Magnetic moments of EuTl4Te3 (I4/mcm)

The starting structure is that of Tl4PbTe3 (I4/mcm), with Pb replaced by Eu.

Method
VASP relaxed the atoms and the lattice in PBE+U, with PBE PAW potentials (Te, Eu, Tl_d), a 520 eV cutoff, Gaussian smearing of 0.05 eV, U = 6 eV on Eu f and 4×4×4 k-points along the computed cell's own vectors. The spins are collinear and spin–orbit coupling is left out, so no moment has an orbital part. An atom's moment is the part within a sphere round it, so the atoms' moments needn't add up to the cell's. In a test, a search of spin orders like the one below ended with antiparallel spins for three in four known antiferromagnets, and with parallel ones for seven in eight ferromagnets.

Computing times, on virtual CPUs of a shared Intel Xeon server
Method | k-points | Work | Runs | Total CPU time
PBE+U (VASP) | 4×4×4 | 1 cell of 16 atoms, relaxed | 4 | 4.4 h
A total includes any relaxation, mostly from another method's geometry, and further runs for band edges, spin states, other properties or references, whose cells and meshes can differ.

The PBE+U formation energy is against the pure elements, each relaxed by the same method. It includes the fitted corrections of Wang et al. (2021) that the Materials Project uses: −0.422 eV for each Te. In a test on known compounds, such values lay typically 0.05 eV per atom from measured enthalpies, and over 0.18 in one case of ten. It doesn't show whether the crystal is stable against other compounds.

Structure
The crystal is tetragonal (I4/mcm). Its 16-atom cell in extended XYZ format, in Å:
16
Lattice="-4.5176 4.5176 6.7547 4.5176 -4.5176 6.7547 4.5176 4.5176 -6.7547" pbc="T T T"
Te 3.035 1.482 0
Te 1.482 6 0
Te 0 0 10.132
Te 0 0 3.377
Te 3.035 -1.482 6.755
Te 1.482 3.035 6.755
Eu 0 0 0
Eu 0 0 6.755
Tl 3.198 -1.32 2.146
Tl -1.32 3.198 4.609
Tl 5.838 1.32 2.146
Tl -1.32 5.838 2.146
Tl 1.32 3.198 2.146
Tl 5.838 -1.32 4.609
Tl 3.198 1.32 4.609
Tl 1.32 5.838 4.609

Spin moments in μB, in the same order of atoms:
PBE+U: 0.00 0.00 0.00 0.00 0.00 0.00 6.74 −6.74 0.00 0.00 0.00 0.00 0.00 0.00 0.00 0.00

Results
Net spin moment of the 16-atom cell: PBE+U gives 0.00 μB
Formation energy: PBE+U gives −0.800 eV/atom
Volume: PBE+U gives 34.46 Å³ per atom

In PBE+U the state given has antiparallel spins that cancel, and a gap at the computed k-points. Its spins started with sizes of 7 μB on Eu. The crystal was first relaxed from a start with parallel spins, and one other pattern of signs was then tried at that geometry. That lay 2 meV per atom of Eu below the first state, so it was relaxed in its turn and is the one given. The first had parallel spins, with a net moment of 14.00 μB for this cell. So small a difference leaves the true order open. The relaxation kept the symmetry of the atoms and their starting spins. Any distortions of under 0.02 Å were then averaged out.